Tetragonal ZrSi3C2Ge2 from first principles

This crystal was modelled from SnSi3C2Ge2 (P-4m2; itself made from SiGe by substitution) by replacing Sn by Zr.

Structure relaxed by r2SCAN in the program VASP. Relaxed separately: PBEsol (VASP) and the machine-learned potential PET-MAD-S 1.6.

Computing times, on virtual CPUs of a shared Intel Xeon server
Method | k-points | One run
r2SCAN (VASP) | 11×11×3 | not given
r2SCAN (GPAW) | 11×11×3 | 1.7 min on 4 CPUs
PBEsol (VASP) | 11×11×3 | not given
mTASK (VASP) | 11×11×3 | not given
HSE06 (VASP) | 12×12×4 | not given
PET-MAD-S 1.6 | n/a | under 1 s on 1 CPU
One run is the wall time to compute the 8-atom cell from scratch, at fixed geometry with those k-points, plus any analysis of its bands, orbitals and charges, which differs between methods. HSE06 (VASP) takes its exact exchange from every second k-point along each axis.

A machine-learned potential finds that this structure, once disturbed, distorts and gains at least 33 meV per atom. The formation energy's elemental references include diamond-cubic C. The density of states is a broadened average over interpolated bands, and can be 20% or more from the value at the Fermi level itself.

Formation energy (eV/atom): r2SCAN gives 0.011, PBEsol gives 0.000, PET-MAD-S 1.6 gives −0.033
Volume per atom (Å³): r2SCAN gives 15.25, PBEsol gives 15.07, PET-MAD-S 1.6 gives 15.12
Density of states at E_F (states/eV per atom): r2SCAN gives 0.27, PBEsol gives 0.34

It has no band gap in r2SCAN. It has none in HSE06 either. The tight-binding model GFN1-xTB disagrees on the density of states at E_F, giving 0.60 states/eV per atom.

At 0 K, PET-MAD-S 1.6 finds it unstable against strain.

The crystal is tetragonal (P-4m2). Its primitive cell in fractional coordinates:
a, b, c = 3.101, 3.101, 12.687 Å; α, β, γ = 90°, 90°, 90°
C 0 0.5 0.4145
C 0.5 0 0.5855
Si 0 0 0.671
Si 0 0 0.329
Si 0.5 0.5 0.5
Ge 0 0.5 0.817
Ge 0.5 0 0.183
Zr 0.5 0.5 0